Relaxed structures from a DFT study of Mo on Ga's site in Ga2O3 (C2/m)

They can include metastable forms and reference structures, such as a clean host or a free molecule. Learned potentials proposed many of the starting structures, and made any amorphous part.

A periodic cell (Ga63MoO96, charge +3), relaxed in r2SCAN:
160
Lattice="0 -12.1589 0 10.8679 0 5.6456 -2.7772 -6.0795 11.2817" pbc="T T T"
O -0.21 -10.628 1.414
O -0.284 -7.601 1.376
O -0.286 -4.553 1.376
O -0.212 -1.524 1.416
Mo 0.661 -12.156 1.674
Ga 0.833 -8.994 1.701
Ga 0.703 -6.076 1.661
Ga 0.828 -3.159 1.703
O 3.543 -10.661 2.192
O 3.528 -7.614 2.206
O 3.529 -4.545 2.207
O 3.547 -1.497 2.192
O 1.236 -12.158 3.331
O 1.185 -6.077 3.431
O 1.188 -9.128 3.469
O 1.187 -3.027 3.47
Ga 4.03 -10.632 3.975
Ga 4.03 -7.596 3.982
Ga 4.032 -4.566 3.983
Ga 4.031 -1.529 3.975
O 5.016 -12.159 4.245
O 5.027 -9.119 4.258
O 5.038 -6.081 4.26
O 5.028 -3.042 4.258
Ga 6.912 -12.157 4.572
Ga 6.932 -9.101 4.586
Ga 0.821 -7.567 4.618
Ga 6.953 -6.079 4.592
Ga 0.821 -4.588 4.618
Ga 6.934 -3.054 4.585
Ga 0.786 -13.771 4.739
Ga 0.787 -10.544 4.737
O 2.675 -13.667 5.271
O 8.853 -12.158 5.322
O 2.674 -10.648 5.271
O 8.842 -9.15 5.31
O 2.698 -7.6 5.299
O 8.846 -6.079 5.295
O 2.699 -4.557 5.299
O 8.841 -3.008 5.311
O 0.632 -12.157 5.948
O 6.722 -10.653 5.992
O 0.641 -9.087 6.025
O 6.786 -7.609 5.997
O 0.647 -6.078 6.011
O 6.786 -4.547 5.997
O 0.641 -3.069 6.025
O 6.722 -1.502 5.992
Ga 2.534 -12.158 6.695
Ga 8.528 -10.624 6.659
Ga 2.543 -9.095 6.719
Ga 8.663 -7.593 6.686
Ga 2.547 -6.079 6.703
Ga 8.661 -4.561 6.687
Ga 2.544 -3.063 6.719
Ga 8.527 -1.53 6.659
O -1.68 -13.668 6.973
O 4.423 -12.157 7.005
O -1.68 -10.64 6.972
O 4.436 -9.104 7.017
O 4.448 -6.076 7.023
O 4.436 -3.049 7.017
O -1.684 -7.587 7.056
O -1.684 -4.562 7.055
Ga -0.717 -15.188 7.302
Ga 5.398 -13.678 7.321
Ga -0.701 -12.153 7.301
Ga 5.397 -10.635 7.321
Ga -0.717 -9.12 7.303
Ga 5.451 -7.592 7.307
Ga -0.681 -6.074 7.316
Ga 5.451 -4.56 7.307
O 2.164 -13.681 7.836
O 8.446 -12.156 7.837
O 2.164 -10.636 7.837
O 8.351 -9.139 7.845
O 8.35 -3.016 7.846
O 2.155 -7.585 7.869
O 8.328 -6.078 7.851
O 2.156 -4.573 7.869
O -0.186 -15.153 9.054
O 5.936 -13.669 9.073
O -0.196 -12.157 9.061
O 5.936 -10.646 9.072
O -0.187 -9.162 9.055
O 5.937 -7.604 9.076
O -0.249 -6.079 9.124
O 5.938 -4.553 9.076
Ga 2.646 -13.682 9.616
Ga 2.646 -10.643 9.617
Ga 8.791 -9.123 9.629
Ga 2.671 -7.596 9.631
Ga 8.79 -6.079 9.627
Ga 2.671 -4.568 9.631
Ga 8.792 -3.034 9.63
Ga 8.762 -12.156 9.66
O 9.824 -10.655 9.85
O 3.648 -15.198 9.91
O 9.823 -13.66 9.851
O 3.645 -12.161 9.896
O 3.648 -9.124 9.91
O 9.789 -7.604 9.917
O 3.663 -6.082 9.933
O 9.789 -4.553 9.916
Ga -0.536 -16.643 10.144
Ga -0.536 -7.673 10.147
Ga 5.568 -15.195 10.232
Ga -0.561 -13.652 10.23
Ga 5.547 -12.158 10.242
Ga -0.561 -10.663 10.232
Ga 5.568 -9.122 10.232
Ga 5.579 -6.079 10.23
O 1.293 -16.76 10.933
O 7.464 -15.184 10.934
O 1.315 -13.687 10.934
O 7.439 -12.157 10.937
O 1.315 -10.629 10.934
O 7.464 -9.131 10.933
O 1.293 -7.557 10.933
O 7.462 -6.079 10.938
O -0.722 -15.22 11.62
O 5.39 -13.68 11.636
O -0.739 -12.158 11.634
O 5.39 -10.636 11.636
O -0.724 -9.097 11.624
O 5.414 -7.608 11.63
O 5.414 -4.549 11.631
O -0.803 -6.08 11.775
Ga 1.176 -15.201 12.328
Ga 7.262 -13.679 12.343
Ga 1.146 -12.158 12.34
Ga 7.262 -10.634 12.343
Ga 1.176 -9.118 12.329
Ga 7.285 -7.598 12.323
Ga 7.285 -4.56 12.322
Ga 1.295 -6.079 12.353
O 3.067 -15.208 12.669
O 3.046 -12.156 12.665
O 3.067 -9.105 12.667
O 3.139 -6.077 12.685
Ga 4.053 -13.672 12.944
Ga 4.053 -10.64 12.944
Ga 4.114 -16.697 12.961
Ga 4.115 -7.616 12.959
O 6.935 -15.21 13.501
O 6.927 -12.157 13.494
O 6.935 -9.106 13.502
O 6.912 -6.079 13.492
O 4.551 -16.712 14.742
O 4.543 -13.677 14.717
O 4.542 -10.639 14.717
O 4.55 -7.602 14.741
Ga 7.389 -6.084 15.248
Ga 7.399 -15.209 15.274
Ga 7.4 -12.163 15.265
Ga 7.399 -9.116 15.276
O 8.402 -16.734 15.635
O 8.4 -13.687 15.556
O 8.399 -10.637 15.557
O 8.401 -7.591 15.636

A periodic cell (Ga63MoO96, charge +1, atomic moments summing to 1.9 μB), relaxed in r2SCAN:
160
Lattice="0 -12.1589 0 10.8679 0 5.6456 -2.7772 -6.0795 11.2817" pbc="T T T"
O -0.265 -10.676 1.404
O -0.299 -7.584 1.372
O -0.296 -4.532 1.372
O -0.253 -1.431 1.4
Mo 0.967 -12.114 1.747
Ga 0.705 -9.083 1.667
Ga 0.695 -6.057 1.659
Ga 0.706 -3.023 1.666
O 3.411 -10.698 2.179
O 3.546 -7.607 2.206
O 3.547 -4.543 2.206
O 3.434 -1.458 2.179
O 1.164 -9.129 3.445
O 1.181 -6.069 3.426
O 1.165 -3.011 3.445
O 1.225 -12.154 3.593
Ga 3.994 -10.643 3.957
Ga 4.039 -7.599 3.977
Ga 4.041 -4.552 3.977
Ga 3.999 -1.51 3.958
O 5.008 -12.153 4.224
O 5.018 -9.139 4.234
O 5.02 -3.013 4.238
O 5.034 -6.075 4.263
Ga 6.923 -12.151 4.59
Ga 6.935 -9.116 4.593
Ga 0.821 -7.582 4.588
Ga 6.944 -6.071 4.589
Ga 0.823 -4.557 4.587
Ga 6.936 -3.025 4.594
Ga 0.793 -13.716 4.7
Ga 0.793 -10.586 4.704
O 2.7 -13.68 5.306
O 8.835 -12.149 5.296
O 2.698 -10.622 5.306
O 8.839 -9.13 5.299
O 2.705 -7.594 5.284
O 8.827 -6.071 5.29
O 2.706 -4.549 5.285
O 8.839 -3.012 5.297
O 0.634 -12.152 6.04
O 6.763 -10.637 5.989
O 0.643 -9.093 6.014
O 6.778 -7.599 5.99
O 0.654 -6.072 5.974
O 6.78 -4.541 5.99
O 0.644 -3.05 6.014
O 6.767 -1.502 5.989
Ga 2.536 -12.153 6.711
Ga 8.639 -10.642 6.683
Ga 2.548 -9.106 6.698
Ga 8.659 -7.59 6.687
Ga 2.54 -6.071 6.679
Ga 8.662 -4.542 6.686
Ga 2.55 -3.039 6.698
Ga 8.652 -1.49 6.681
O -1.698 -13.671 7.016
O 4.443 -12.149 7.011
O -1.697 -10.634 7.012
O 4.452 -9.104 7.014
O -1.692 -7.594 7.012
O 4.45 -6.069 7.015
O -1.691 -4.552 7.015
O 4.454 -3.034 7.016
Ga -0.707 -15.188 7.301
Ga 5.439 -13.667 7.308
Ga -0.712 -12.153 7.334
Ga 5.434 -10.629 7.308
Ga -0.709 -9.115 7.302
Ga 5.449 -7.586 7.305
Ga -0.691 -6.074 7.26
Ga 5.451 -4.551 7.305
O 8.33 -9.123 7.845
O 2.184 -7.588 7.843
O 8.305 -6.065 7.843
O 2.183 -4.556 7.844
O 8.334 -3.007 7.842
O 2.179 -13.68 7.856
O 8.299 -12.146 7.854
O 2.18 -10.625 7.856
O -0.187 -6.077 9.023
O -0.201 -15.175 9.064
O 5.922 -13.668 9.079
O -0.214 -12.155 9.092
O 5.921 -10.636 9.078
O -0.199 -9.135 9.063
O 5.928 -7.594 9.077
O 5.928 -4.55 9.077
Ga 2.644 -13.675 9.632
Ga 8.761 -12.148 9.634
Ga 2.645 -10.634 9.631
Ga 8.78 -9.11 9.626
Ga 2.683 -7.598 9.604
Ga 8.781 -6.066 9.618
Ga 2.682 -4.55 9.606
Ga 8.78 -3.025 9.624
O 3.657 -15.186 9.913
O 9.781 -13.659 9.916
O 3.641 -12.154 9.913
O 9.784 -10.637 9.91
O 3.658 -9.121 9.911
O 9.779 -7.589 9.906
O 3.661 -6.073 9.916
O 9.78 -4.546 9.908
Ga -0.541 -16.701 10.157
Ga 5.564 -15.188 10.235
Ga -0.58 -13.669 10.242
Ga 5.548 -12.152 10.241
Ga -0.579 -10.64 10.243
Ga 5.564 -9.118 10.235
Ga -0.543 -7.613 10.162
Ga 5.571 -6.073 10.234
O 1.338 -16.704 10.915
O 7.447 -15.186 10.931
O 1.304 -13.677 10.937
O 7.431 -12.152 10.938
O 1.306 -10.63 10.938
O 7.446 -9.118 10.931
O 1.342 -7.605 10.913
O 7.451 -6.072 10.931
O -0.655 -6.086 11.498
O -0.752 -15.204 11.627
O 5.373 -13.678 11.642
O -0.747 -12.153 11.64
O 5.373 -10.629 11.641
O -0.749 -9.104 11.624
O 5.391 -7.595 11.633
O 5.391 -4.551 11.634
Ga 1.237 -6.078 12.25
Ga 1.125 -15.198 12.325
Ga 7.257 -13.674 12.336
Ga 1.136 -12.153 12.335
Ga 7.257 -10.634 12.335
Ga 1.127 -9.11 12.325
Ga 7.27 -7.593 12.328
Ga 7.271 -4.554 12.328
O 3.028 -15.212 12.676
O 3.041 -12.151 12.665
O 3.031 -9.092 12.675
O 3.078 -6.07 12.673
Ga 4.032 -13.678 12.945
Ga 4.034 -10.624 12.946
Ga 4.08 -16.701 12.954
Ga 4.078 -7.6 12.952
O 6.911 -15.2 13.493
O 6.905 -12.155 13.494
O 6.909 -9.11 13.491
O 6.913 -6.074 13.491
O 4.535 -16.714 14.727
O 4.518 -13.68 14.718
O 4.519 -10.623 14.719
O 4.534 -7.586 14.725
Ga 7.39 -15.206 15.263
Ga 7.384 -12.161 15.264
Ga 7.389 -9.117 15.261
Ga 7.395 -6.082 15.261
O 8.383 -10.639 15.55
O 8.401 -16.722 15.564
O 8.383 -13.681 15.552
O 8.399 -7.599 15.556

A periodic cell (Ga63MoO96, atomic moments summing to 1 μB), relaxed in r2SCAN:
160
Lattice="0 -12.1589 0 10.8679 0 5.6456 -2.7772 -6.0795 11.2817" pbc="T T T"
O -0.326 -10.709 1.389
O -0.274 -7.618 1.383
O -0.274 -4.511 1.382
O -0.314 -1.405 1.389
Ga 0.69 -9.189 1.666
Ga 0.686 -6.063 1.658
Ga 0.686 -2.932 1.665
Mo 1.084 -12.107 1.787
O 3.426 -10.706 2.181
O 3.559 -7.608 2.209
O 3.56 -4.548 2.211
O 3.46 -1.453 2.182
O 1.187 -6.073 3.424
O 1.169 -3.013 3.45
O 1.167 -9.134 3.454
O 1.249 -12.162 3.655
Ga 4 -10.647 3.961
Ga 4.048 -7.604 3.979
Ga 4.05 -4.558 3.981
Ga 4.004 -1.514 3.965
O 5.015 -12.156 4.232
O 5.025 -9.142 4.235
O 5.026 -3.019 4.242
O 5.042 -6.081 4.268
Ga 6.931 -12.154 4.591
Ga 6.944 -9.12 4.6
Ga 0.83 -7.59 4.577
Ga 6.956 -6.076 4.598
Ga 0.831 -4.557 4.575
Ga 6.945 -3.03 4.601
Ga 0.801 -13.719 4.699
Ga 0.803 -10.595 4.701
O 2.719 -13.691 5.325
O 8.813 -12.153 5.273
O 2.718 -10.619 5.325
O 8.838 -9.122 5.293
O 2.716 -7.596 5.286
O 8.844 -6.077 5.292
O 2.716 -4.554 5.286
O 8.839 -3.028 5.29
O 6.768 -10.633 5.987
O 0.653 -9.1 6.022
O 6.789 -7.597 5.993
O 0.662 -6.076 5.969
O 6.79 -4.551 5.992
O 0.655 -3.054 6.021
O 6.771 -1.513 5.985
O 0.644 -12.157 6.073
Ga 2.545 -12.156 6.722
Ga 8.654 -10.659 6.695
Ga 2.561 -9.11 6.701
Ga 8.687 -7.603 6.691
Ga 2.549 -6.075 6.675
Ga 8.689 -4.54 6.688
Ga 2.562 -3.042 6.702
Ga 8.67 -1.483 6.692
O -1.696 -13.676 7.028
O 4.455 -12.153 7.024
O -1.695 -10.637 7.024
O 4.466 -9.104 7.023
O -1.685 -7.6 7.008
O 4.461 -6.072 7.021
O -1.685 -4.554 7.012
O 4.468 -3.038 7.025
Ga -0.698 -15.192 7.305
Ga 5.459 -13.67 7.312
Ga -0.709 -12.157 7.347
Ga 5.452 -10.632 7.312
Ga -0.7 -9.12 7.307
Ga 5.467 -7.587 7.31
Ga -0.684 -6.078 7.253
Ga 5.468 -4.555 7.309
O 2.199 -7.59 7.843
O 8.329 -6.07 7.843
O 2.198 -4.561 7.844
O 8.312 -3.023 7.848
O 2.191 -13.686 7.867
O 8.222 -12.152 7.87
O 2.194 -10.626 7.867
O 8.308 -9.118 7.851
O -0.166 -6.077 9.005
O -0.191 -15.181 9.067
O 5.919 -13.674 9.088
O -0.215 -12.157 9.105
O 5.918 -10.636 9.087
O -0.192 -9.137 9.068
O 5.934 -7.594 9.084
O 5.934 -4.556 9.084
Ga 2.651 -13.676 9.641
Ga 8.765 -12.157 9.62
Ga 2.651 -10.636 9.643
Ga 8.786 -9.119 9.623
Ga 2.695 -7.601 9.604
Ga 8.788 -6.073 9.62
Ga 2.692 -4.55 9.606
Ga 8.784 -3.03 9.62
O 3.667 -15.188 9.918
O 9.779 -13.667 9.931
O 3.648 -12.156 9.922
O 9.782 -10.646 9.924
O 3.668 -9.124 9.915
O 9.782 -7.596 9.915
O 3.671 -6.075 9.916
O 9.782 -4.551 9.915
Ga -0.537 -16.712 10.165
Ga 5.572 -15.192 10.239
Ga 5.558 -12.156 10.245
Ga 5.572 -9.12 10.239
Ga -0.535 -7.608 10.17
Ga 5.578 -6.075 10.24
Ga -0.579 -13.677 10.256
Ga -0.579 -10.638 10.258
O 1.361 -16.697 10.919
O 7.451 -15.19 10.935
O 1.311 -13.676 10.943
O 7.435 -12.157 10.944
O 1.312 -10.633 10.945
O 7.451 -9.122 10.935
O 1.367 -7.617 10.915
O 7.455 -6.076 10.935
O -0.615 -6.089 11.457
O -0.745 -15.207 11.62
O 5.377 -13.682 11.649
O -0.743 -12.155 11.646
O 5.378 -10.632 11.647
O -0.744 -9.099 11.625
O 5.397 -7.598 11.638
O 5.397 -4.553 11.638
Ga 1.248 -6.08 12.236
Ga 1.12 -15.203 12.327
Ga 7.263 -13.677 12.338
Ga 1.136 -12.156 12.338
Ga 7.264 -10.638 12.337
Ga 1.124 -9.111 12.331
Ga 7.277 -7.597 12.336
Ga 7.278 -4.559 12.336
O 3.029 -15.212 12.679
O 3.044 -12.154 12.668
O 3.035 -9.099 12.676
O 3.088 -6.073 12.67
Ga 4.033 -13.68 12.949
Ga 4.037 -10.629 12.95
Ga 4.08 -16.701 12.954
Ga 4.078 -7.606 12.953
O 6.914 -15.203 13.495
O 6.908 -12.158 13.495
O 6.912 -9.114 13.493
O 6.921 -6.078 13.496
O 4.53 -16.713 14.723
O 4.519 -13.681 14.72
O 4.521 -10.63 14.721
O 4.529 -7.595 14.723
Ga 7.393 -15.209 15.269
Ga 7.394 -12.163 15.262
Ga 7.394 -9.116 15.266
Ga 7.397 -6.084 15.278
O 8.408 -16.723 15.548
O 8.388 -13.685 15.547
O 8.388 -10.64 15.546
O 8.408 -7.601 15.539

A periodic cell (Ga63MoO96, charge +2, atomic moments summing to 0.9 μB), relaxed in r2SCAN:
160
Lattice="0 -12.1589 0 10.8679 0 5.6456 -2.7772 -6.0795 11.2817" pbc="T T T"
O -0.193 -10.69 1.42
O -0.292 -7.592 1.37
O -0.293 -4.545 1.37
O -0.19 -1.444 1.421
Mo 0.921 -12.145 1.731
Ga 0.757 -9.049 1.683
Ga 0.699 -6.067 1.658
Ga 0.756 -3.086 1.683
O 3.436 -10.689 2.179
O 3.537 -7.608 2.208
O 3.537 -4.542 2.207
O 3.444 -1.464 2.18
O 1.183 -6.072 3.426
O 1.199 -12.154 3.507
O 1.169 -9.129 3.459
O 1.17 -3.015 3.459
Ga 4.001 -10.641 3.957
Ga 4.037 -7.6 3.98
Ga 4.037 -4.556 3.98
Ga 4.002 -1.515 3.958
O 5.01 -12.156 4.224
O 5.02 -9.137 4.237
O 5.019 -3.019 4.239
O 5.036 -6.077 4.262
Ga 6.92 -12.153 4.589
Ga 6.934 -9.115 4.595
Ga 0.821 -7.574 4.598
Ga 6.949 -6.074 4.589
Ga 0.822 -4.571 4.597
Ga 6.933 -3.032 4.595
Ga 0.776 -13.742 4.728
Ga 0.776 -10.563 4.727
O 2.679 -13.672 5.287
O 8.856 -12.156 5.308
O 2.678 -10.635 5.286
O 8.85 -9.143 5.304
O 2.701 -7.598 5.29
O 8.835 -6.075 5.289
O 2.702 -4.551 5.29
O 8.849 -3.007 5.303
O 0.629 -12.154 6.004
O 6.756 -10.645 5.991
O 0.64 -9.089 6.021
O 6.781 -7.607 5.993
O 0.651 -6.074 5.988
O 6.781 -4.54 5.993
O 0.641 -3.059 6.02
O 6.755 -1.502 5.992
Ga 2.535 -12.154 6.703
Ga 8.617 -10.643 6.668
Ga 2.548 -9.102 6.705
Ga 8.661 -7.593 6.683
Ga 2.545 -6.075 6.687
Ga 8.66 -4.549 6.682
Ga 2.549 -3.049 6.705
Ga 8.616 -1.502 6.667
O -1.694 -13.67 6.999
O 4.436 -12.151 6.999
O -1.693 -10.637 6.998
O 4.447 -9.106 7.009
O -1.691 -7.592 7.032
O 4.45 -6.072 7.019
O -1.69 -4.556 7.032
O 4.448 -3.037 7.011
Ga -0.714 -15.187 7.3
Ga 5.424 -13.668 7.31
Ga -0.711 -12.153 7.322
Ga 5.424 -10.632 7.309
Ga -0.715 -9.118 7.302
Ga 5.449 -7.59 7.306
Ga -0.69 -6.075 7.279
Ga 5.449 -4.553 7.306
O 2.175 -13.68 7.843
O 8.353 -12.152 7.844
O 2.175 -10.63 7.844
O 8.36 -9.136 7.84
O 8.315 -6.071 7.844
O 8.361 -3.006 7.84
O 2.174 -7.587 7.852
O 2.173 -4.564 7.853
O -0.189 -15.16 9.055
O 5.925 -13.668 9.075
O -0.204 -12.155 9.079
O 5.926 -10.639 9.074
O -0.189 -9.15 9.056
O 5.931 -7.599 9.076
O -0.211 -6.077 9.06
O 5.931 -4.549 9.077
Ga 2.644 -13.676 9.621
Ga 8.758 -12.152 9.639
Ga 2.645 -10.636 9.622
Ga 8.782 -9.114 9.628
Ga 2.678 -7.596 9.614
Ga 8.782 -6.072 9.621
Ga 2.677 -4.556 9.615
Ga 8.782 -3.031 9.628
O 3.65 -15.19 9.914
O 9.792 -13.662 9.892
O 3.641 -12.156 9.904
O 9.793 -10.643 9.89
O 3.651 -9.121 9.913
O 9.781 -7.594 9.912
O 3.659 -6.076 9.928
O 9.782 -4.551 9.912
Ga -0.538 -16.67 10.139
Ga -0.539 -7.64 10.142
Ga 5.562 -15.189 10.233
Ga -0.571 -13.66 10.239
Ga 5.545 -12.153 10.239
Ga -0.569 -10.65 10.24
Ga 5.564 -9.12 10.233
Ga 5.573 -6.075 10.231
O 1.316 -16.729 10.921
O 7.449 -15.186 10.932
O 1.311 -13.68 10.935
O 7.431 -12.154 10.936
O 1.312 -10.628 10.936
O 7.45 -9.121 10.932
O 1.317 -7.58 10.919
O 7.452 -6.074 10.935
O -0.741 -15.209 11.62
O 5.375 -13.68 11.64
O -0.744 -12.154 11.637
O 5.376 -10.63 11.64
O -0.741 -9.1 11.62
O 5.398 -7.598 11.633
O -0.719 -6.077 11.576
O 5.398 -4.551 11.633
Ga 1.138 -15.196 12.324
Ga 7.255 -13.675 12.338
Ga 1.138 -12.154 12.337
Ga 7.256 -10.635 12.338
Ga 1.14 -9.112 12.324
Ga 7.273 -7.594 12.328
Ga 1.26 -6.077 12.286
Ga 7.274 -4.556 12.328
O 3.035 -15.215 12.678
O 3.04 -12.152 12.667
O 3.037 -9.091 12.677
O 3.096 -6.073 12.686
Ga 4.035 -13.678 12.945
Ga 4.036 -10.627 12.945
Ga 4.093 -16.701 12.959
Ga 4.092 -7.604 12.957
O 6.918 -15.202 13.495
O 6.91 -12.155 13.493
O 6.917 -9.109 13.495
O 6.914 -6.076 13.494
O 4.543 -16.716 14.734
O 4.524 -13.683 14.719
O 4.524 -10.625 14.719
O 4.541 -7.591 14.734
Ga 7.396 -15.204 15.264
Ga 7.391 -12.16 15.262
Ga 7.395 -9.118 15.264
Ga 7.402 -6.082 15.257
O 8.405 -16.721 15.589
O 8.392 -13.681 15.55
O 8.393 -10.639 15.55
O 8.404 -7.599 15.589

A periodic cell (Ga63MoO96, charge +3), relaxed in r2SCAN:
160
Lattice="0 -12.1589 0 10.8679 0 5.6456 -2.7772 -6.0795 11.2817" pbc="T T T"
O -0.252 -10.546 1.356
O -0.291 -7.599 1.375
O -0.292 -4.563 1.375
O -0.253 -1.617 1.357
Mo 0.475 -12.161 1.661
Ga 0.833 -8.993 1.699
Ga 0.698 -6.081 1.662
Ga 0.831 -3.17 1.7
O 3.548 -10.661 2.198
O 3.523 -7.615 2.207
O 3.525 -4.546 2.208
O 3.553 -1.501 2.198
O 1.122 -12.161 3.288
O 1.183 -6.081 3.434
O 1.187 -9.126 3.469
O 1.188 -3.037 3.469
Ga 4.03 -10.635 3.979
Ga 4.021 -7.597 3.984
Ga 4.022 -4.566 3.984
Ga 4.032 -1.528 3.979
O 5.017 -12.161 4.257
O 5.022 -9.119 4.267
O 5.028 -6.081 4.26
O 5.023 -3.044 4.267
Ga 6.916 -12.156 4.578
Ga 6.925 -9.098 4.579
Ga 0.815 -7.57 4.619
Ga 6.942 -6.079 4.587
Ga 0.816 -4.593 4.619
Ga 6.925 -3.063 4.578
Ga 0.782 -13.783 4.732
Ga 0.782 -10.541 4.732
O 2.665 -13.664 5.262
O 8.867 -12.16 5.304
O 2.665 -10.658 5.262
O 8.828 -9.136 5.295
O 2.692 -7.603 5.304
O 8.835 -6.082 5.291
O 2.693 -4.561 5.305
O 8.826 -3.026 5.295
O 0.623 -12.161 5.941
O 6.738 -10.673 6.01
O 0.637 -9.089 6.027
O 6.776 -7.611 5.992
O 0.641 -6.081 6.015
O 6.776 -4.551 5.993
O 0.638 -3.075 6.028
O 6.739 -1.487 6.011
Ga 8.554 -10.597 6.639
Ga 8.554 -1.562 6.638
Ga 2.524 -12.162 6.69
Ga 2.533 -9.096 6.721
Ga 8.656 -7.589 6.685
Ga 2.539 -6.083 6.708
Ga 8.654 -4.569 6.686
Ga 2.534 -3.069 6.723
O -1.69 -13.671 6.98
O 4.414 -12.162 7.003
O -1.688 -10.643 6.98
O 4.428 -9.112 7.014
O 4.441 -6.082 7.025
O 4.429 -3.052 7.014
O -1.691 -7.59 7.054
O -1.69 -4.565 7.053
Ga -0.723 -15.191 7.302
Ga 5.39 -13.682 7.317
Ga -0.705 -12.157 7.3
Ga 5.389 -10.64 7.317
Ga -0.722 -9.122 7.303
Ga 5.444 -7.598 7.305
Ga -0.688 -6.077 7.322
Ga 5.443 -4.565 7.306
O 2.16 -13.683 7.833
O 8.7 -12.159 7.815
O 2.158 -10.641 7.832
O 8.326 -9.131 7.843
O 8.325 -3.029 7.843
O 2.148 -7.589 7.876
O 8.313 -6.08 7.85
O 2.148 -4.578 7.875
O -0.187 -15.155 9.052
O 5.938 -13.668 9.067
O -0.197 -12.159 9.059
O 5.946 -10.653 9.064
O -0.189 -9.163 9.053
O 5.927 -7.607 9.074
O -0.266 -6.08 9.137
O 5.924 -4.554 9.077
Ga 2.64 -13.682 9.614
Ga 2.637 -10.646 9.612
Ga 8.777 -9.116 9.624
Ga 2.658 -7.598 9.64
Ga 8.783 -6.083 9.625
Ga 2.657 -4.572 9.639
Ga 8.779 -3.049 9.623
Ga 8.789 -12.161 9.681
O 3.639 -15.201 9.91
O 9.814 -13.685 9.876
O 3.642 -12.162 9.89
O 9.813 -10.637 9.877
O 3.641 -9.128 9.906
O 9.783 -7.604 9.916
O 3.652 -6.084 9.937
O 9.784 -4.561 9.915
Ga -0.548 -16.638 10.151
Ga 5.559 -15.195 10.234
Ga -0.564 -13.653 10.229
Ga 5.545 -12.157 10.231
Ga -0.565 -10.665 10.23
Ga 5.561 -9.124 10.23
Ga -0.551 -7.68 10.153
Ga 5.57 -6.082 10.23
O 1.273 -16.775 10.941
O 7.456 -15.191 10.931
O 1.312 -13.687 10.933
O 7.438 -12.162 10.924
O 1.312 -10.632 10.933
O 7.454 -9.131 10.932
O 1.273 -7.547 10.941
O 7.454 -6.08 10.933
O -0.722 -15.213 11.616
O 5.383 -13.681 11.629
O -0.744 -12.159 11.633
O 5.385 -10.639 11.627
O -0.722 -9.107 11.618
O 5.404 -7.61 11.629
O 5.403 -4.552 11.627
O -0.922 -6.084 11.843
Ga 1.168 -15.201 12.329
Ga 7.254 -13.682 12.336
Ga 1.139 -12.16 12.34
Ga 7.256 -10.635 12.34
Ga 1.169 -9.119 12.33
Ga 7.277 -7.599 12.317
Ga 7.277 -4.558 12.316
Ga 1.276 -6.08 12.371
O 3.058 -15.21 12.665
O 3.04 -12.158 12.658
O 3.061 -9.107 12.662
O 3.128 -6.079 12.685
Ga 4.047 -13.673 12.937
Ga 4.047 -10.643 12.935
Ga 4.104 -16.7 12.958
Ga 4.106 -7.616 12.959
O 6.925 -15.208 13.496
O 6.919 -12.159 13.488
O 6.922 -9.109 13.496
O 6.899 -6.079 13.477
O 4.538 -16.712 14.742
O 4.531 -13.675 14.71
O 4.532 -10.643 14.708
O 4.536 -7.605 14.744
Ga 7.391 -6.082 15.225
Ga 7.392 -15.204 15.267
Ga 7.391 -12.162 15.262
Ga 7.391 -9.123 15.268
O 8.397 -16.728 15.612
O 8.395 -13.684 15.552
O 8.394 -10.64 15.552
O 8.394 -7.596 15.611

A periodic cell (Ga31MoO48, charge +3), relaxed in HSE06:
80
Lattice="7.5168 1.5199 -5.6385 -6.1282 7.5993 -0.0024 4.7396 7.5993 5.6432" pbc="T T T"
O 3.444 6.087 -5.305
Ga 5.165 3.056 -4.626
Ga 5.34 6.078 -4.609
O 7.308 3.039 -4.229
O 1.179 7.614 -4.23
Ga 2.208 5.965 -3.954
Mo 2.052 9.125 -3.977
O 4.983 4.55 -3.45
O 4.975 7.607 -3.46
O 5.073 1.531 -3.443
O 2.567 3.07 -2.264
O 2.615 9.124 -2.333
O 2.558 6.092 -2.186
O 8.691 7.605 -2.174
O 2.555 12.162 -2.177
Ga 5.431 4.553 -1.665
Ga -0.674 6.089 -1.653
Ga 5.42 7.593 -1.669
Ga 5.418 10.651 -1.676
Ga -0.699 9.118 -1.633
O 0.293 4.556 -1.375
O 6.407 6.076 -1.371
O 0.342 7.616 -1.41
O 6.397 9.124 -1.399
O 0.332 10.629 -1.423
O 6.412 12.167 -1.393
Ga 2.216 1.591 -1.161
Ga 2.207 4.547 -1.052
Ga 8.29 9.128 -1.068
Ga 8.305 6.106 -1.032
Ga 2.18 7.503 -0.904
Ga 2.176 10.749 -0.907
O 4.092 4.533 -0.363
O -2.056 6.12 -0.374
O 4.063 7.609 -0.379
O -2.073 9.07 -0.378
O 4.067 10.645 -0.379
O 10.224 9.125 -0.324
O 4.078 13.72 -0.328
O 2.044 3.015 0.332
O 2.034 9.132 0.296
O 8.105 10.632 0.337
O 2.041 6.04 0.384
O 8.096 7.621 0.37
O 2.03 12.203 0.389
O -4.16 7.594 0.492
Ga 3.922 9.122 1.035
Ga -2.192 10.629 1.044
Ga 3.774 15.204 1.021
Ga 3.924 6.052 1.067
Ga -2.069 7.592 1.06
Ga 3.927 12.19 1.076
O -0.215 7.608 1.343
O -0.285 10.617 1.329
O -0.273 4.575 1.378
O 5.806 6.063 1.405
O 5.801 9.106 1.385
O 5.833 12.178 1.358
Ga 6.761 10.626 1.626
Ga 0.82 3.166 1.694
Ga 0.723 6.087 1.703
Ga 6.766 7.588 1.676
Ga 0.738 9.137 1.667
Ga 0.661 12.147 1.652
O 3.551 4.535 2.216
O 3.555 7.597 2.192
O -2.56 9.093 2.176
O 3.588 10.645 2.195
O 3.606 13.725 2.215
O 1.185 9.114 3.432
O 1.192 12.115 3.401
O 1.118 15.195 3.462
Ga 4.021 7.598 3.959
Ga 4.035 10.634 3.977
Ga -2.104 12.167 3.993
O 5.03 9.109 4.322
O -1.096 13.686 4.323
Ga 0.838 13.6 4.488
Ga 0.799 10.622 4.563
O 2.702 10.617 5.296
